Monoclinic Rb3NaI8 from first principles

Rb3NaI8 was derived from CsBr2 (C2/m) by replacing 75% of the Cs by Rb in an ordered pattern, then replacing Br by I, then replacing Cs by Na.

Our DFT code relaxed the cell in PBEsol, with our DFT code's soft PAW datasets, plane waves to 420 eV, Gaussian smearing of 0.02 eV. That geometry also served for the hybrid HSE06 (our DFT code) and the hybrid DD-RSH-CAM+SOC (our DFT code).

Computing times, on virtual CPUs of a shared AMD EPYC server
Method | k-points | One run
PBEsol (our DFT code) | 4×3×4 | 1.7 min on 1 CPU
r2SCAN (our DFT code) | 4×3×4 | 62 s on 2 CPUs
DD-RSH-CAM+SOC (our DFT code) | 2×2×2 | 3.7 min on 6 CPUs
HSE06 (our DFT code) | 3×2×3 | 2.7 min on 2 CPUs
One run is the wall time to compute the 12-atom cell from scratch, at fixed geometry with those k-points, plus any analysis of its bands, orbitals and charges, which differs between methods. One run of DD-RSH-CAM+SOC (our DFT code) leaves out the run for its permittivity. Semilocal runs correct the energies, forces and stresses of HSE06 (our DFT code) for a coarse k-mesh, and a single run's time leaves them out.

The formation energy's elemental references include the I2 molecule. DD-RSH-CAM is a range-separated dielectric-dependent hybrid on PBE, with full exact exchange at short range and a share 1/ε∞ at long range. Its range is here the published mean, and isn't fitted. By the cell's electronic permittivity in r2SCAN, 1/ε∞ is 18.3%. The HSE06 k-mesh is coarse, which can put its gap about 0.05 eV off.

data_Rb3NaI8
_symmetry_space_group_name_H-M 'Cm'
_symmetry_Int_Tables_number 8
_cell_length_a 19.784
_cell_length_b 6.589
_cell_length_c 9.45
_cell_angle_alpha 90
_cell_angle_beta 114.53
_cell_angle_gamma 90
loop_
_atom_site_label
_atom_site_fract_x
_atom_site_fract_y
_atom_site_fract_z
I1 0.3396 0 0.4888
I2 0.8088 0 0.9616
I3 0.1581 0 0.9905
I4 0.6674 0 0.547
I5 0.4681 0 0.8598
I6 0.9392 0 0.3163
I7 0.0468 0 0.635
I8 0.565 0 0.1915
Rb1 0.1417 0 0.3638
Na1 0.6357 0 0.865
Rb2 0.3615 0 0.1298
Rb3 0.8681 0 0.6508

At 0 K, PBEsol finds a vibration that is very soft or unstable.

Property | Method and value
Band gap (eV) | PBEsol gives 1.36, HSE06 gives 1.87, DD-RSH-CAM+SOC gives 2.22
Formation energy (eV/atom) | PBEsol gives −1.159
Volume per atom (Å³) | PBEsol gives 46.69
Bulk modulus (GPa) | PBEsol gives 10
Mean electronic permittivity | PBEsol gives 6.03
Shear modulus (GPa) | PBEsol gives 2

In PBEsol the gap is indirect; the valence edge is mainly I p; the conduction edge is mainly I p. Local-orbital rev-vdW-DF2 in the program CP2K has no result, as its relaxation didn't settle in 14 steps.